Trigonal HfZr4O10 from first principles

The starting structure is that of ZrO2 (Fm-3m), with 1/5 of the Zr replaced by Hf in one ordered arrangement.

Method
We optimised the atoms and lattice with plane-wave PBE in Quantum ESPRESSO, keeping the symmetry. For comparison we relaxed it with the machine-learned potential MACE-MPA-0.

Computing times, on virtual CPUs of a shared server
Method | k-points | One run
PBE (Quantum ESPRESSO) | 9×9×9 | 8 min on 16 CPUs
MACE-MPA-0 | n/a | 1 s on 1 CPU
One run is the wall time to compute the 15-atom cell from scratch, at fixed geometry with those k-points, plus any analysis of its bands, orbitals and charges, which differs between methods.

A machine-learned potential finds that this structure, once disturbed, distorts and gains at least 35 meV per atom.

Properties
Property | PBE | MACE-MPA-0
Band gap (eV) | 3.36 | n/a
Formation energy (eV/atom) | −3.380 | −3.494
Volume per atom (Å³) | 11.12 | 11.33
Bulk modulus (GPa) | n/a | 234
Harmonic-mean electron mass (m_e) | 0.901 | n/a
Harmonic-mean hole mass (m_e) | 0.72 | n/a

In PBE the gap is indirect; the valence edge is mainly O p; the conduction edge is mainly Zr d.

Stability
At 0 K, MACE-MPA-0 finds it unstable, with imaginary vibration in a supercell of 60 atoms (down to 207i cm⁻¹).

Structure
The crystal is trigonal, R-3m (No. 166, hexagonal axes), with a = 3.613 Å, c = 44.256 Å. Its sites are O 6c (0, 0, 0.3497), 6c (0, 0, 0.0495), 6c (0, 0, 0.2502), 6c (0, 0, 0.4498), 6c (0, 0, 0.1500); Zr 6c (0, 0, 0.3997), 6c (0, 0, 0.2001); Hf 3a (0, 0, 0). Hf has 8 O at 2.19 to 2.21 Å; Zr has 8 O at 2.21 to 2.22 Å.